Relaxed structures: MgCdSSe

In MgCdSSe, one Mg atom in 8 (next to 4 Se) was replaced by Al, Ag or In. All runs used one cell of 32 atoms, in which the atoms and the lattice relaxed.

MgCdSSe (P3m1), relaxed in r2SCAN:
{"group": "P3m1", "cell": {"a": 4.193, "c": 13.562}, "sites": [["Cd", "1a", 0, 0, 0.7552], ["Cd", "1c", "2/3", "1/3", 0.0034], ["Mg", "1a", 0, 0, 0.2445], ["Mg", "1c", "2/3", "1/3", 0.4973], ["S", "1a", 0, 0, 0.0638], ["S", "1c", "2/3", "1/3", 0.8155], ["Se", "1a", 0, 0, 0.5591], ["Se", "1c", "2/3", "1/3", 0.3072]]}

Al substituting for Mg (next to 4 Se) in MgCdSSe (P3m1), 1 in 8, relaxed in r2SCAN:
{"group": "P3m1", "cell": {"a": 8.392, "c": 13.608}, "sites": [["Al", "1a", 0, 0, 0.5042], ["Cd", "1a", 0, 0, 0.9957], ["Cd", "1c", "2/3", "1/3", 0.2411], ["Cd", "3d", 0.0011, 0.5005, 0.9971], ["Cd", "3d", 0.1658, 0.3316, 0.2421], ["Mg", "1c", "2/3", "1/3", 0.759], ["Mg", "3d", 0.1682, 0.3363, 0.7555], ["Mg", "3d", 0.5022, 0.0043, 0.5047], ["S", "1a", 0, 0, 0.1836], ["S", "1c", "2/3", "1/3", 0.9375], ["S", "3d", 0.0012, 0.5006, 0.1859], ["S", "3d", 0.1663, 0.3327, 0.934], ["Se", "1a", 0, 0, 0.6843], ["Se", "1c", "2/3", "1/3", 0.4396], ["Se", "3d", 0.1592, 0.3184, 0.4451], ["Se", "3d", 0.5007, 0.0014, 0.6926]]}

Al substituting for Mg (next to 4 Se) in MgCdSSe (P3m1), 1 in 8, relaxed in PBEsol:
{"group": "P3m1", "cell": {"a": 8.344, "c": 13.521}, "sites": [["Al", "1a", 0, 0, 0.503], ["Cd", "1a", 0, 0, 0.9959], ["Cd", "1c", "2/3", "1/3", 0.2399], ["Cd", "3d", 0.0013, 0.5006, 0.9977], ["Cd", "3d", 0.1657, 0.3314, 0.2412], ["Mg", "1c", "2/3", "1/3", 0.7606], ["Mg", "3d", 0.168, 0.336, 0.7565], ["Mg", "3d", 0.5022, 0.0043, 0.5039], ["S", "1a", 0, 0, 0.1835], ["S", "1c", "2/3", "1/3", 0.9402], ["S", "3d", 0.0015, 0.5007, 0.1861], ["S", "3d", 0.1664, 0.3328, 0.9363], ["Se", "1a", 0, 0, 0.684], ["Se", "1c", "2/3", "1/3", 0.4372], ["Se", "3d", 0.1595, 0.319, 0.4428], ["Se", "3d", 0.5008, 0.0016, 0.6927]]}

Ag substituting for Mg (next to 4 Se) in MgCdSSe (P3m1), 1 in 8, spin-polarized, relaxed in r2SCAN:
{"group": "P3m1", "cell": {"a": 8.353, "c": 13.691}, "sites": [["Ag", "1a", 0, 0, 0.5072], ["Cd", "1a", 0, 0, 0.9954], ["Cd", "1c", "2/3", "1/3", 0.2451], ["Cd", "3d", 0.1667, 0.3333, 0.2433], ["Cd", "3d", 0.5005, 0.0009, 0.9971], ["Mg", "1c", "2/3", "1/3", 0.7557], ["Mg", "3d", 0.1664, 0.3328, 0.7575], ["Mg", "3d", 0.5012, 0.0024, 0.5051], ["S", "1a", 0, 0, 0.1826], ["S", "1c", "2/3", "1/3", 0.9349], ["S", "3d", 0.1673, 0.3346, 0.9367], ["S", "3d", 0.5005, 0.001, 0.1831], ["Se", "1a", 0, 0, 0.6984], ["Se", "1c", "2/3", "1/3", 0.4397], ["Se", "3d", 0.0007, 0.5003, 0.6927], ["Se", "3d", 0.1692, 0.3383, 0.4369]]}

Ag substituting for Mg (next to 4 Se) in MgCdSSe (P3m1), 1 in 8, spin-polarized, relaxed in PBEsol:
{"group": "P3m1", "cell": {"a": 8.293, "c": 13.622}, "sites": [["Ag", "1a", 0, 0, 0.5068], ["Cd", "1a", 0, 0, 0.9966], ["Cd", "1c", "2/3", "1/3", 0.2438], ["Cd", "3d", 0.1666, 0.3333, 0.243], ["Cd", "3d", 0.5004, 0.0007, 0.9978], ["Mg", "1c", "2/3", "1/3", 0.7568], ["Mg", "3d", 0.1662, 0.3324, 0.7584], ["Mg", "3d", 0.5009, 0.0018, 0.5042], ["S", "1a", 0, 0, 0.1827], ["S", "1c", "2/3", "1/3", 0.9367], ["S", "3d", 0.1671, 0.3342, 0.9382], ["S", "3d", 0.5003, 0.0006, 0.1832], ["Se", "1a", 0, 0, 0.6959], ["Se", "1c", "2/3", "1/3", 0.4374], ["Se", "3d", 0.0008, 0.5004, 0.6924], ["Se", "3d", 0.1671, 0.3343, 0.4358]]}

In substituting for Mg (next to 4 Se) in MgCdSSe (P3m1), 1 in 8, relaxed in r2SCAN:
{"group": "P3m1", "cell": {"a": 8.427, "c": 13.666}, "sites": [["Cd", "1a", 0, 0, 0.9956], ["Cd", "1c", "2/3", "1/3", 0.2449], ["Cd", "3d", 0.1675, 0.3349, 0.2389], ["Cd", "3d", 0.5009, 0.0017, 0.9967], ["In", "1a", 0, 0, 0.5031], ["Mg", "1c", "2/3", "1/3", 0.7563], ["Mg", "3d", 0.1689, 0.3378, 0.7593], ["Mg", "3d", 0.5011, 0.0021, 0.5047], ["S", "1a", 0, 0, 0.1839], ["S", "1c", "2/3", "1/3", 0.9351], ["S", "3d", 0.1673, 0.3346, 0.9378], ["S", "3d", 0.5012, 0.0024, 0.1837], ["Se", "1a", 0, 0, 0.7028], ["Se", "1c", "2/3", "1/3", 0.4418], ["Se", "3d", 0.0003, 0.5001, 0.6932], ["Se", "3d", 0.1734, 0.3468, 0.4366]]}

In substituting for Mg (next to 4 Se) in MgCdSSe (P3m1), 1 in 8, relaxed in PBEsol:
{"group": "P3m1", "cell": {"a": 8.373, "c": 13.6}, "sites": [["Cd", "1a", 0, 0, 0.9961], ["Cd", "1c", "2/3", "1/3", 0.2435], ["Cd", "3d", 0.1673, 0.3347, 0.238], ["Cd", "3d", 0.5007, 0.0014, 0.9973], ["In", "1a", 0, 0, 0.5022], ["Mg", "1c", "2/3", "1/3", 0.7579], ["Mg", "3d", 0.1688, 0.3376, 0.7603], ["Mg", "3d", 0.5013, 0.0027, 0.5044], ["S", "1a", 0, 0, 0.1837], ["S", "1c", "2/3", "1/3", 0.9374], ["S", "3d", 0.1672, 0.3343, 0.9395], ["S", "3d", 0.5011, 0.0021, 0.1837], ["Se", "1a", 0, 0, 0.7011], ["Se", "1c", "2/3", "1/3", 0.4395], ["Se", "3d", 0, 0.5, 0.6932], ["Se", "3d", 0.1729, 0.3457, 0.4351]]}
